Relaxed structures: InGa3P3As

One point defect at a time was put into InGa3P3As: Ga vacancy (site 3 of 3); P-on-In antisite. The perfect cell has 32 atoms. Its lattice was held, and the atoms relaxed.

InGa3P3As (Pm), relaxed in r2SCAN (VASP):
{"group": "Pm", "cell": {"a": 6.531, "b": 3.952, "c": 6.866, "beta": 90.01}, "sites": [["As", "1b", 0.1325, 0.5, 0.8332], ["Ga", "1a", 0.9965, 0, 0.6646], ["Ga", "1b", 0.5113, 0.5, 0.833], ["Ga", "1b", 0.9958, 0.5, 0.1689], ["In", "1a", 0.4949, 0, 0.3341], ["P", "1a", 0.1052, 0, 0.3344], ["P", "1a", 0.6328, 0, 0.6792], ["P", "1b", 0.635, 0.5, 0.1525]]}

A neutral Ga vacancy (site 3 of 3) in InGa3P3As (Pm), 32-atom cell, relaxed in r2SCAN (VASP):
31
Lattice="-6.5307 0 6.8655 6.5317 0 6.8664 -6.5312 7.9032 -0.0005" pbc="T T T"
As -5.658 5.903 1.146
P -2.412 3.961 2.188
Ga -0.029 0 2.313
In 3.271 0 4.485
In -3.369 0 4.577
P 0.706 0 4.566
P -5.846 3.946 4.593
In -3.293 3.958 4.574
P 0.686 3.958 4.593
Ga -6.547 1.926 5.687
Ga -0.021 1.956 5.741
Ga -6.552 5.947 5.74
Ga -0.016 5.977 5.688
P -2.384 1.967 5.808
P -8.915 5.936 5.808
P -2.385 5.942 5.816
Ga -3.167 1.915 8.026
As -5.658 2.001 8.012
Ga 3.306 1.966 8.006
Ga -3.226 5.937 8.005
Ga -9.698 5.988 8.026
As 0.831 1.815 8.068
As -5.7 6.088 8.067
P -2.249 0 9.045
P 4.135 0 9.079
P -2.411 3.942 9.053
Ga -0.03 3.87 9.178
Ga -6.561 4.033 9.178
P 0.64 0 11.346
In -3.293 3.945 11.44
P -2.385 1.961 12.682

A neutral Ga vacancy (site 3 of 3) in InGa3P3As (Pm), 32-atom cell, relaxed in PBEsol (VASP):
31
Lattice="-6.5098 0 6.8451 6.5104 0 6.8457 -6.5101 7.8843 -0.0003" pbc="T T T"
As -5.632 5.893 1.131
P -2.406 3.945 2.181
Ga -0.032 0 2.301
P 0.709 0 4.548
In 3.264 0 4.457
In -3.378 0 4.563
P -5.828 3.94 4.58
In -3.281 3.949 4.564
P 0.682 3.944 4.581
Ga -6.52 1.907 5.647
Ga -0.01 5.977 5.648
Ga -0.013 1.946 5.738
Ga -6.523 5.938 5.737
P -2.378 1.955 5.794
P -8.888 5.929 5.794
P -2.379 5.933 5.803
Ga -3.143 1.898 8.019
As -5.632 1.992 7.976
Ga 3.269 1.956 7.989
Ga -3.241 5.929 7.988
Ga -9.653 5.986 8.019
As 0.792 1.731 8.09
As -5.719 6.153 8.089
P -2.153 0 9.027
P -2.405 3.939 9.026
P 4.119 0 9.057
Ga -0.023 3.861 9.142
Ga -6.533 4.024 9.141
P 0.608 0 11.216
In -3.28 3.935 11.409
P -2.379 1.952 12.649

A neutral P-on-In antisite in InGa3P3As (Pm), 32-atom cell, relaxed in r2SCAN (VASP):
32
Lattice="-6.5307 0 6.8655 6.5317 0 6.8664 -6.5312 7.9032 -0.0005" pbc="T T T"
As -5.682 5.955 1.18
P -2.404 3.879 2.168
Ga -0.088 0 2.35
In -3.177 0 4.596
P 0.474 0 4.582
P 3.427 0 4.585
P 0.663 3.924 4.569
P -5.868 3.979 4.569
In -3.324 4.008 4.554
Ga -0.115 1.948 5.688
Ga -6.457 1.957 5.695
Ga 0.075 5.946 5.695
Ga -6.647 5.956 5.688
P -2.302 6.11 5.663
P -2.457 2.04 5.911
P -8.989 5.863 5.911
Ga 3.304 1.917 7.907
Ga -3.227 5.986 7.906
As -5.682 1.948 8.046
As 0.844 1.988 7.968
As -5.687 5.915 7.968
Ga -3.22 1.982 8.136
Ga -9.751 5.921 8.136
P 4.085 0 9.024
P -2.404 4.024 9.034
Ga 0.072 0 9.18
Ga -6.554 3.947 9.161
Ga -0.023 3.956 9.162
P -2.315 0 9.295
P 0.803 0 11.429
In -3.324 3.895 11.42
P -2.302 1.793 12.529

A neutral P-on-In antisite in InGa3P3As (Pm), 32-atom cell, relaxed in PBEsol (VASP):
32
Lattice="-6.5098 0 6.8451 6.5104 0 6.8457 -6.5101 7.8843 -0.0003" pbc="T T T"
As -5.664 5.941 1.174
P -2.397 3.876 2.162
Ga -0.079 0 2.346
In -3.312 4 4.54
In -3.182 0 4.582
P 0.533 0 4.577
P 3.361 0 4.561
P 0.66 3.917 4.558
P -5.85 3.968 4.557
Ga -0.109 1.948 5.675
Ga -6.446 1.953 5.676
Ga -6.619 5.937 5.675
Ga 0.064 5.931 5.676
P -2.309 6.091 5.653
P -2.446 2.031 5.884
P -8.956 5.854 5.883
Ga 3.302 1.917 7.888
As 0.845 1.986 7.949
As -5.665 5.899 7.949
Ga -3.208 5.967 7.888
As -5.664 1.944 8.019
Ga -3.203 1.969 8.107
Ga -9.714 5.915 8.107
P 4.08 0 9.008
P -2.397 4.008 9.007
Ga 0.068 0 9.149
Ga -6.534 3.938 9.137
Ga -0.024 3.947 9.137
P -2.311 0 9.246
P 0.789 0 11.394
In -3.312 3.885 11.386
P -2.309 1.793 12.499
